Relaxed structures: LuTaO4

In LuTaO4, one Lu atom in 4 was replaced by Cr, Mn or Ru. All runs used one cell of 24 atoms, in which the atoms and the lattice relaxed.

LuTaO4 (C2/c), relaxed in revPBE0:
{"group": "C2/c", "cell": {"a": 6.945, "b": 10.928, "c": 5.041, "beta": 130.78}, "sites": [["Lu", "4e", 0, 0.1321, 0.25], ["O", "8f", 0.1591, 0.2908, 0.6599], ["O", "8f", 0.2443, 0.468, 0.2167], ["Ta", "4e", 0, 0.3983, 0.75]]}

Cr substituting for Lu in LuTaO4 (C2/c), 1 in 4, spin-polarized, relaxed in HSE06:
24
Lattice="-0.1683 -5.4238 -3.7576 -0.1683 5.4238 -3.7576 6.8472 0 0.0425" pbc="T T T"
O 4.005 -0.325 -6.62
Ta 2.273 1.056 -6.56
O 0.541 -0.325 -6.499
O 2.038 -2.262 -5.146
O 5.467 3.094 -4.875
Lu 4.057 -1.439 -4.656
Ta 0.611 -1.073 -4.693
O 2.357 0.382 -4.695
Lu 0.658 3.985 -4.706
O 5.774 0.328 -4.598
O 6.094 -2.33 -4.444
O 2.677 3.162 -4.216
O 3.808 -3.129 -3.091
O 0.514 2.161 -3.141
O 0.585 -0.46 -2.901
Lu 5.865 -3.955 -2.781
Ta 5.865 1.058 -2.781
Cr 2.441 1.866 -2.802
O 4.298 -0.46 -2.703
O 1.075 -3.129 -2.513
O 4.369 2.161 -2.463
O 5.956 0.328 -0.964
Ta 4.272 -1.073 -0.911
O 2.526 0.382 -0.909

Cr substituting for Lu in LuTaO4 (C2/c), 1 in 4, spin-polarized, relaxed in PBEsol:
24
Lattice="-0.1571 -5.3865 -3.7351 -0.1571 5.3865 -3.7351 6.8267 0 0.0228" pbc="T T T"
O 4.011 -0.314 -6.587
O 0.559 -0.314 -6.469
Ta 2.285 1.053 -6.528
O 2.051 -2.26 -5.122
O 5.473 3.044 -4.855
Ta 0.623 -1.073 -4.661
O 2.371 0.383 -4.651
Lu 0.668 3.958 -4.674
Lu 4.059 -1.429 -4.647
O 5.763 0.315 -4.598
O 6.081 -2.342 -4.443
O 2.676 3.126 -4.198
O 3.812 -3.086 -3.081
O 0.532 2.163 -3.138
O 0.592 -0.447 -2.871
Lu 5.856 -3.93 -2.781
Ta 5.856 1.064 -2.781
Cr 2.442 1.834 -2.793
O 4.293 -0.447 -2.714
O 1.072 -3.086 -2.505
O 4.352 2.163 -2.447
O 5.948 0.315 -0.964
Ta 4.261 -1.073 -0.925
O 2.514 0.383 -0.934

Cr substituting for Lu in LuTaO4 (C2/c), 1 in 4, spin-polarized, relaxed in r2SCAN:
24
Lattice="-0.1609 -5.412 -3.7421 -0.1609 5.412 -3.7421 6.8565 0 0.0284" pbc="T T T"
O 4.025 -0.324 -6.604
O 0.554 -0.324 -6.472
Ta 2.29 1.068 -6.538
O 2.059 -2.264 -5.121
O 5.494 3.073 -4.866
Ta 0.622 -1.089 -4.672
O 2.386 0.392 -4.668
Lu 0.669 3.982 -4.686
Lu 4.071 -1.43 -4.648
O 5.779 0.324 -4.593
O 6.103 -2.339 -4.44
O 2.682 3.148 -4.213
O 3.827 -3.111 -3.083
O 0.522 2.169 -3.135
O 0.603 -0.454 -2.888
Lu 5.879 -3.955 -2.782
Ta 5.879 1.069 -2.782
Cr 2.451 1.832 -2.796
O 4.298 -0.454 -2.704
O 1.074 -3.111 -2.509
O 4.379 2.169 -2.457
O 5.979 0.324 -0.97
Ta 4.279 -1.089 -0.92
O 2.516 0.392 -0.924

Cr substituting for Lu in LuTaO4 (C2/c), 1 in 4, spin-polarized, relaxed in r2SCAN+rVV10:
24
Lattice="-0.1565 -5.3829 -3.7257 -0.1565 5.3829 -3.7257 6.8466 0 0.0207" pbc="T T T"
O 4.021 -0.317 -6.581
Ta 2.294 1.068 -6.512
O 0.566 -0.317 -6.443
O 2.064 -2.26 -5.097
O 5.495 3.044 -4.842
Lu 0.674 3.963 -4.663
Lu 4.07 -1.42 -4.636
Ta 0.628 -1.092 -4.649
O 5.773 0.316 -4.582
O 2.391 0.395 -4.64
O 6.096 -2.339 -4.436
O 2.679 3.123 -4.202
O 3.828 -3.082 -3.065
O 0.529 2.165 -3.125
O 0.609 -0.444 -2.873
Lu 5.873 -3.936 -2.776
Ta 5.873 1.072 -2.776
Cr 2.45 1.803 -2.787
O 4.292 -0.444 -2.7
O 1.072 -3.082 -2.508
O 4.371 2.165 -2.449
O 5.974 0.316 -0.971
Ta 4.272 -1.092 -0.924
O 2.509 0.395 -0.933

Cr substituting for Lu in LuTaO4 (C2/c), 1 in 4, spin-polarized, relaxed in revPBE0:
24
Lattice="-0.1734 -5.4625 -3.7812 -0.1734 5.4625 -3.7812 6.8681 0 0.0511" pbc="T T T"
O 4.019 -0.334 -6.658
Ta 2.272 1.059 -6.598
O 0.525 -0.334 -6.538
O 2.035 -2.272 -5.176
O 5.477 3.129 -4.905
Lu 4.062 -1.447 -4.675
Ta 0.604 -1.075 -4.726
O 2.358 0.377 -4.737
Lu 0.655 4.015 -4.739
O 5.784 0.338 -4.615
O 6.109 -2.334 -4.458
O 2.682 3.191 -4.239
O 0.507 2.17 -3.156
O 3.814 -3.164 -3.11
O 0.586 -0.469 -2.925
Lu 5.88 -3.983 -2.791
Ta 5.88 1.059 -2.791
Cr 2.445 1.899 -2.817
O 4.305 -0.469 -2.709
O 1.077 -3.164 -2.523
O 4.384 2.17 -2.478
O 5.975 0.338 -0.968
Ta 4.287 -1.075 -0.908
O 2.533 0.377 -0.896

Mn substituting for Lu in LuTaO4 (C2/c), 1 in 4, spin-polarized, relaxed in HSE06:
24
Lattice="-0.164 -5.4558 -3.8022 -0.164 5.4558 -3.8022 6.7898 0 0.0367" pbc="T T T"
O 4.018 -0.35 -6.701
O 0.501 -0.35 -6.579
Ta 2.259 1.05 -6.64
O 2.004 -2.283 -5.114
O 5.446 3.129 -4.918
Ta 0.598 -1.061 -4.761
O 2.334 0.329 -4.815
Lu 0.676 4.028 -4.789
Lu 4.007 -1.428 -4.689
O 5.714 0.369 -4.642
O 6.026 -2.327 -4.524
O 2.678 3.173 -4.364
O 0.569 2.159 -3.161
O 3.788 -3.168 -3.145
O 0.56 -0.457 -2.948
Lu 5.818 -3.98 -2.82
Ta 5.818 1.059 -2.82
Mn 2.423 1.941 -2.838
O 4.286 -0.457 -2.728
O 1.058 -3.168 -2.53
O 4.278 2.159 -2.515
O 5.922 0.369 -0.997
Ta 4.248 -1.061 -0.914
O 2.513 0.329 -0.861

Mn substituting for Lu in LuTaO4 (C2/c), 1 in 4, spin-polarized, relaxed in PBEsol:
24
Lattice="-0.1533 -5.4126 -3.7823 -0.1533 5.4126 -3.7823 6.7717 0 0.0182" pbc="T T T"
O 4.03 -0.342 -6.671
O 0.512 -0.342 -6.553
Ta 2.271 1.044 -6.612
O 2.016 -2.289 -5.085
O 5.451 3.075 -4.901
O 2.348 0.319 -4.783
Lu 0.686 3.993 -4.761
Lu 4.01 -1.419 -4.681
Ta 0.609 -1.057 -4.732
O 5.705 0.359 -4.643
O 6.016 -2.338 -4.523
O 2.68 3.124 -4.357
O 0.583 2.167 -3.163
O 3.794 -3.123 -3.14
O 0.567 -0.441 -2.92
Lu 5.81 -3.951 -2.821
Ta 5.81 1.071 -2.821
Mn 2.424 1.928 -2.83
O 4.282 -0.441 -2.739
O 1.055 -3.123 -2.52
O 4.266 2.167 -2.497
O 5.916 0.359 -0.999
Ta 4.239 -1.057 -0.927
O 2.501 0.319 -0.877

Mn substituting for Lu in LuTaO4 (C2/c), 1 in 4, spin-polarized, relaxed in r2SCAN:
24
Lattice="-0.155 -5.4401 -3.7827 -0.155 5.4401 -3.7827 6.8026 0 0.0201" pbc="T T T"
O 4.043 -0.348 -6.678
Ta 2.28 1.064 -6.612
O 0.517 -0.348 -6.546
O 2.029 -2.281 -5.091
O 5.474 3.104 -4.901
O 2.364 0.343 -4.781
Lu 0.688 4.02 -4.76
Lu 4.027 -1.42 -4.682
Ta 0.614 -1.075 -4.736
O 5.724 0.364 -4.636
O 6.043 -2.336 -4.521
O 2.685 3.159 -4.351
O 0.578 2.164 -3.156
O 3.811 -3.145 -3.134
O 0.58 -0.451 -2.93
Lu 5.836 -3.976 -2.819
Ta 5.836 1.071 -2.819
Mn 2.435 1.891 -2.829
O 4.289 -0.451 -2.729
O 1.059 -3.145 -2.525
O 4.292 2.164 -2.503
O 5.948 0.364 -1.003
Ta 4.255 -1.075 -0.923
O 2.506 0.343 -0.878

Mn substituting for Lu in LuTaO4 (C2/c), 1 in 4, spin-polarized, relaxed in r2SCAN+rVV10:
24
Lattice="-0.1499 -5.4075 -3.7636 -0.1499 5.4075 -3.7636 6.795 0 0.0111" pbc="T T T"
O 4.041 -0.339 -6.651
Ta 2.286 1.067 -6.582
O 0.53 -0.339 -6.513
O 2.036 -2.276 -5.065
O 5.477 3.07 -4.87
Lu 4.028 -1.412 -4.669
Ta 0.622 -1.077 -4.709
O 2.37 0.349 -4.749
Lu 0.693 3.996 -4.731
O 5.721 0.355 -4.623
O 6.039 -2.337 -4.519
O 2.685 3.132 -4.335
O 3.814 -3.112 -3.115
O 0.587 2.157 -3.147
O 0.587 -0.441 -2.911
Lu 5.833 -3.954 -2.813
Ta 5.833 1.077 -2.813
Mn 2.436 1.853 -2.819
O 4.284 -0.441 -2.726
O 1.057 -3.112 -2.522
O 4.285 2.157 -2.49
O 5.945 0.355 -1.003
Ta 4.25 -1.077 -0.928
O 2.501 0.349 -0.888

Mn substituting for Lu in LuTaO4 (C2/c), 1 in 4, spin-polarized, relaxed in revPBE0:
24
Lattice="-0.1689 -5.4976 -3.8262 -0.1689 5.4976 -3.8262 6.8091 0 0.0449" pbc="T T T"
O 4.03 -0.361 -6.741
Ta 2.258 1.053 -6.679
O 0.486 -0.361 -6.617
O 2.003 -2.293 -5.142
O 2.335 0.326 -4.855
O 5.456 3.167 -4.948
Ta 0.592 -1.066 -4.795
Lu 4.012 -1.434 -4.707
O 5.723 0.379 -4.66
O 6.038 -2.33 -4.539
O 2.682 3.205 -4.39
O 3.794 -3.206 -3.162
O 0.563 2.168 -3.172
O 0.559 -0.466 -2.973
Mn 2.427 1.976 -2.853
Lu 5.831 -4.013 -2.83
Ta 5.831 1.059 -2.83
O 4.294 -0.466 -2.733
O 1.06 -3.206 -2.544
O 4.291 2.168 -2.534
Lu 0.842 -1.434 -0.999
O 5.94 0.379 -1.001
Ta 4.262 -1.066 -0.911
O 2.518 0.326 -0.85

Ru substituting for Lu in LuTaO4 (C2/c), 1 in 4, spin-polarized, relaxed in HSE06:
24
Lattice="-0.1708 -5.4349 -3.7508 -0.1708 5.4349 -3.7508 6.8809 0 0.0457" pbc="T T T"
O 3.997 -0.328 -6.607
O 0.566 -0.328 -6.487
Ta 2.281 1.065 -6.547
O 2.05 -2.255 -5.093
O 5.49 3.106 -4.876
Ta 0.612 -1.083 -4.683
O 2.374 0.394 -4.664
Lu 0.655 3.996 -4.699
Lu 4.079 -1.439 -4.644
O 5.799 0.326 -4.596
O 6.124 -2.329 -4.421
O 2.684 3.18 -4.25
O 3.827 -3.144 -3.091
O 0.482 2.185 -3.142
O 0.571 -0.458 -2.894
Lu 5.893 -3.959 -2.773
Ta 5.893 1.046 -2.773
Ru 2.452 1.803 -2.796
O 4.334 -0.458 -2.698
O 1.078 -3.144 -2.501
O 4.423 2.185 -2.45
Ta 4.292 -1.083 -0.909
O 5.986 0.326 -0.95
O 2.53 0.394 -0.928

Ru substituting for Lu in LuTaO4 (C2/c), 1 in 4, spin-polarized, relaxed in PBEsol:
24
Lattice="-0.1593 -5.4031 -3.7306 -0.1593 5.4031 -3.7306 6.8536 0 0.0255" pbc="T T T"
O 3.998 -0.316 -6.573
O 0.584 -0.316 -6.465
Ta 2.291 1.061 -6.519
O 2.057 -2.251 -5.076
O 5.491 3.06 -4.855
Ta 0.623 -1.078 -4.654
Lu 0.664 3.975 -4.672
Lu 4.078 -1.428 -4.635
O 5.782 0.311 -4.601
O 2.383 0.396 -4.617
O 6.105 -2.344 -4.426
O 2.685 3.152 -4.231
O 3.825 -3.106 -3.087
O 0.504 2.181 -3.144
O 0.575 -0.448 -2.865
Lu 5.877 -3.937 -2.776
Ta 5.877 1.051 -2.776
Ru 2.451 1.78 -2.788
O 4.326 -0.448 -2.712
O 1.076 -3.106 -2.489
O 4.397 2.181 -2.433
O 2.518 0.396 -0.96
Ta 4.278 -1.078 -0.922
O 5.972 0.311 -0.95

Ru substituting for Lu in LuTaO4 (C2/c), 1 in 4, spin-polarized, relaxed in r2SCAN:
24
Lattice="-0.1643 -5.4245 -3.744 -0.1643 5.4245 -3.744 6.8851 0 0.0335" pbc="T T T"
O 4.018 -0.33 -6.604
O 0.571 -0.33 -6.475
Ta 2.294 1.073 -6.539
O 2.065 -2.261 -5.073
O 5.511 3.088 -4.883
Ta 0.62 -1.095 -4.674
O 2.399 0.392 -4.656
Lu 0.664 3.996 -4.693
Lu 4.089 -1.428 -4.642
O 5.796 0.324 -4.598
O 6.127 -2.337 -4.419
O 2.689 3.163 -4.262
O 3.841 -3.131 -3.094
O 0.485 2.202 -3.143
O 0.59 -0.448 -2.89
Lu 5.901 -3.962 -2.779
Ta 5.901 1.058 -2.779
Ru 2.459 1.779 -2.795
O 4.327 -0.448 -2.7
O 1.076 -3.131 -2.497
O 4.432 2.202 -2.447
O 6.006 0.324 -0.959
Ta 4.297 -1.095 -0.917
O 2.518 0.392 -0.935

Ru substituting for Lu in LuTaO4 (C2/c), 1 in 4, spin-polarized, relaxed in r2SCAN+rVV10:
24
Lattice="-0.1605 -5.3939 -3.7315 -0.1605 5.3939 -3.7315 6.8707 0 0.0271" pbc="T T T"
O 4.014 -0.324 -6.586
O 0.577 -0.324 -6.454
Ta 2.296 1.071 -6.52
O 2.066 -2.26 -5.054
O 5.506 3.058 -4.868
Ta 0.624 -1.094 -4.656
Lu 0.667 3.975 -4.676
Lu 4.084 -1.419 -4.633
O 5.787 0.317 -4.589
O 2.4 0.387 -4.638
O 6.116 -2.336 -4.413
O 2.685 3.133 -4.254
O 3.838 -3.101 -3.081
O 0.489 2.202 -3.137
O 0.596 -0.437 -2.879
Lu 5.891 -3.942 -2.775
Ta 5.891 1.062 -2.775
Ru 2.456 1.757 -2.788
O 4.316 -0.437 -2.698
O 1.074 -3.101 -2.496
O 4.423 2.202 -2.44
O 5.996 0.317 -0.961
Ta 4.288 -1.094 -0.921
O 2.512 0.387 -0.939

Ru substituting for Lu in LuTaO4 (C2/c), 1 in 4, spin-polarized, relaxed in revPBE0:
24
Lattice="-0.1752 -5.4719 -3.77 -0.1752 5.4719 -3.77 6.906 0 0.0529" pbc="T T T"
O 4.012 -0.337 -6.638
Ta 2.283 1.071 -6.578
O 0.555 -0.337 -6.518
O 2.05 -2.263 -5.117
O 5.505 3.139 -4.897
Lu 4.088 -1.446 -4.66
Ta 0.607 -1.087 -4.709
O 2.379 0.396 -4.696
Lu 0.654 4.026 -4.725
O 5.814 0.335 -4.61
O 6.143 -2.333 -4.435
O 2.691 3.209 -4.268
O 0.477 2.191 -3.153
O 3.836 -3.176 -3.105
O 0.572 -0.467 -2.914
Lu 5.911 -3.986 -2.781
Ta 5.911 1.048 -2.781
Ru 2.458 1.827 -2.808
O 4.345 -0.467 -2.702
O 1.081 -3.176 -2.511
O 4.44 2.191 -2.463
O 6.009 0.335 -0.952
Ta 4.309 -1.087 -0.906
O 2.538 0.396 -0.92
